Relaxed structures: TiCu3

Films of TiCu3 with (100) faces were cut to different thicknesses. Each has the bulk's composition, and bare surfaces. The in-plane lattice was held at the bulk's, and all atoms relaxed.

TiCu3 (Pmmn), relaxed in r2SCAN+D3(BJ):
{"group": "Pmmn", "origin": 2, "cell": {"a": 4.237, "b": 5.341, "c": 4.352}, "sites": [["Cu", "2b", 0.25, 0.75, 0.1828], ["Cu", "4e", 0.25, 0.5035, 0.6674], ["Ti", "2a", 0.25, 0.25, 0.1607]]}

The (100) surface of TiCu3 (Pmmn), 4.3 Å film, relaxed in r2SCAN:
8
Lattice="5.3892 0 0 0 4.3805 0 0 0 15.125" pbc="T T F"
Cu 1.29 3.285 6.196
Cu 4.099 3.285 6.196
Cu 0 1.095 6.768
Ti 2.695 1.095 6.833
Ti 0 3.285 8.292
Cu 2.695 3.285 8.357
Cu 1.404 1.095 8.929
Cu 3.985 1.095 8.929

The (100) surface of TiCu3 (Pmmn), 4.3 Å film, relaxed in PBEsol:
8
Lattice="5.3559 0 0 0 4.3645 0 0 0 15.125" pbc="T T F"
Cu 1.29 3.273 6.204
Cu 4.065 3.273 6.204
Cu 0 1.091 6.762
Ti 2.678 1.091 6.835
Ti 0 3.273 8.29
Cu 2.678 3.273 8.363
Cu 1.387 1.091 8.921
Cu 3.968 1.091 8.921

The (100) surface of TiCu3 (Pmmn), 4.3 Å film, relaxed in r2SCAN+D3(BJ):
8
Lattice="5.342 0 0 0 4.3515 0 0 0 15.125" pbc="T T F"
Cu 1.289 3.264 6.179
Cu 4.053 3.264 6.179
Cu 0 1.088 6.75
Ti 2.671 1.088 6.844
Ti 0 3.264 8.281
Cu 2.671 3.264 8.375
Cu 1.382 1.088 8.946
Cu 3.96 1.088 8.946

The (100) surface of TiCu3 (Pmmn), 6.4 Å film, relaxed in r2SCAN:
12
Lattice="5.3892 0 0 0 4.3805 0 0 0 17.2501" pbc="T T F"
Ti 2.695 0.705 6.496
Cu 1.324 2.931 6.501
Cu 4.065 2.931 6.501
Cu 0 0.776 6.587
Cu 1.408 1.454 8.625
Cu 3.981 1.454 8.625
Cu 2.695 3.618 8.625
Ti 0 3.657 8.625
Cu 0 0.776 10.663
Cu 1.324 2.931 10.749
Cu 4.065 2.931 10.749
Ti 2.695 0.705 10.754

The (100) surface of TiCu3 (Pmmn), 6.4 Å film, relaxed in PBEsol:
12
Lattice="5.3559 0 0 0 4.3645 0 0 0 17.2501" pbc="T T F"
Ti 2.678 0.706 6.504
Cu 1.313 2.921 6.51
Cu 4.043 2.921 6.51
Cu 0 0.771 6.59
Cu 1.397 1.446 8.625
Cu 3.959 1.446 8.625
Ti 0 3.642 8.625
Cu 2.678 3.608 8.625
Ti 2.678 0.706 10.746
Cu 0 0.771 10.661
Cu 1.313 2.921 10.74
Cu 4.043 2.921 10.74

The (100) surface of TiCu3 (Pmmn), 6.4 Å film, relaxed in r2SCAN+D3(BJ):
12
Lattice="5.342 0 0 0 4.3515 0 0 0 17.2501" pbc="T T F"
Ti 2.671 0.702 6.484
Cu 1.311 2.911 6.497
Cu 4.031 2.911 6.497
Cu 0 0.769 6.584
Cu 1.395 1.445 8.625
Cu 3.947 1.445 8.625
Ti 0 3.632 8.625
Cu 2.671 3.598 8.625
Cu 0 0.769 10.666
Ti 2.671 0.702 10.766
Cu 1.311 2.911 10.753
Cu 4.031 2.911 10.753

The (100) surface of TiCu3 (Pmmn), 8.5 Å film, relaxed in r2SCAN:
16
Lattice="5.3892 0 0 0 4.3805 0 0 0 19.3751" pbc="T T F"
Ti 2.695 0.69 6.504
Cu 1.311 2.921 6.493
Cu 4.078 2.921 6.493
Cu 0 0.772 6.574
Cu 1.388 1.458 8.633
Cu 4.001 1.458 8.633
Cu 2.695 3.602 8.601
Ti 0 3.668 8.604
Cu 1.307 2.923 10.742
Cu 4.083 2.923 10.742
Ti 2.695 0.713 10.771
Cu 0 0.779 10.774
Cu 2.695 3.609 12.801
Cu 1.384 1.46 12.882
Cu 4.006 1.46 12.882
Ti 0 3.69 12.871

The (100) surface of TiCu3 (Pmmn), 8.5 Å film, relaxed in PBEsol:
16
Lattice="5.3559 0 0 0 4.3645 0 0 0 19.3751" pbc="T T F"
Ti 2.678 0.696 6.516
Cu 1.303 2.916 6.508
Cu 4.053 2.916 6.508
Cu 0 0.772 6.586
Cu 1.378 1.453 8.638
Cu 3.978 1.453 8.638
Cu 2.678 3.596 8.604
Ti 0 3.655 8.612
Cu 1.3 2.911 10.737
Cu 4.055 2.911 10.737
Ti 2.678 0.71 10.763
Cu 0 0.769 10.771
Cu 2.678 3.593 12.789
Cu 1.375 1.448 12.867
Cu 3.981 1.448 12.867
Ti 0 3.669 12.859

The (100) surface of TiCu3 (Pmmn), 8.5 Å film, relaxed in r2SCAN+D3(BJ):
16
Lattice="5.342 0 0 0 4.3515 0 0 0 19.3751" pbc="T T F"
Ti 2.671 0.687 6.499
Cu 1.299 2.901 6.497
Cu 4.043 2.901 6.497
Cu 0 0.764 6.579
Cu 1.375 1.448 8.636
Cu 3.967 1.448 8.636
Ti 0 3.643 8.611
Cu 2.671 3.58 8.603
Cu 1.296 2.903 10.739
Cu 4.046 2.903 10.739
Ti 2.671 0.708 10.764
Cu 0 0.772 10.772
Cu 2.671 3.587 12.796
Cu 1.372 1.451 12.878
Cu 3.97 1.451 12.878
Ti 0 3.665 12.876
